Computed properties of Sc4Ir2InAl (Pmmm)

Sc4Ir2InAl was derived from Sc4Os2InAl (Pmmm; itself made from Sc2RuIn by substitution) by replacing Os by Ir.

How was it computed?
Structure relaxed by PBE in the program VASP. Also run on that structure: LAK (VASP). Relaxed separately: the machine-learned potential PET-OMat-S.

Computing times, on virtual CPUs of a shared server
Method | k-points | One run
PBE (VASP) | 12×6×6 | 2.9 min on 6 CPUs
LAK (VASP) | 12×6×6 | 8.2 min on 8 CPUs
PET-OMat-S | n/a | under 1 s on 1 CPU
One run is the wall time to compute the 8-atom cell from scratch, at fixed geometry with those k-points, plus any analysis of its bands, orbitals and charges, which differs between methods.

The density of states is a broadened average over interpolated bands, and can be 20% or more from the value at the Fermi level itself.

What does the calculation predict?
Method | Formation energy (eV/atom) | Volume per atom (Å³) | Bulk modulus (GPa) | Density of states at E_F (states/eV per atom)
PBE | −0.724 | 19.16 | n/a | 0.56
PET-OMat-S | −0.734 | 19.02 | 99 | n/a
LAK | n/a | n/a | n/a | 0.46

It has no band gap in PBE, and the states at the Fermi level are mainly Sc d and Ir d.

What is known of its stability?
At 0 K, PET-OMat-S finds no imaginary vibration in a supercell of 64 atoms.

Where are the atoms?
data_Sc4Ir2InAl
_symmetry_space_group_name_H-M 'Pmmm'
_symmetry_Int_Tables_number 47
_cell_length_a 3.211
_cell_length_b 6.387
_cell_length_c 7.474
_cell_angle_alpha 90
_cell_angle_beta 90
_cell_angle_gamma 90
loop_
_atom_site_label
_atom_site_fract_x
_atom_site_fract_y
_atom_site_fract_z
Al1 0 0 0.5
Sc1 0.5 0.2471 0.219
In1 0 0.5 0.5
Ir1 0 0 0
Ir2 0 0.5 0